Relaxed structures: ZnSiS3

In ZnSiS3, every S atom was replaced by Se or Te. Each began in the structure of ZnSiS3, and the atoms and the lattice relaxed within its symmetry.

ZnSiSe3 (R3c), held on the lattice of ZnSiS3, relaxed in PBE (VASP):
{"group": "R3c", "cell": {"a": 6.077, "c": 16.249}, "sites": [["Se", "18b", 0.0378, 0.3525, 0.4188], ["Si", "6a", 0, 0, 0.3505], ["Zn", "6a", 0, 0, 0.1432]]}
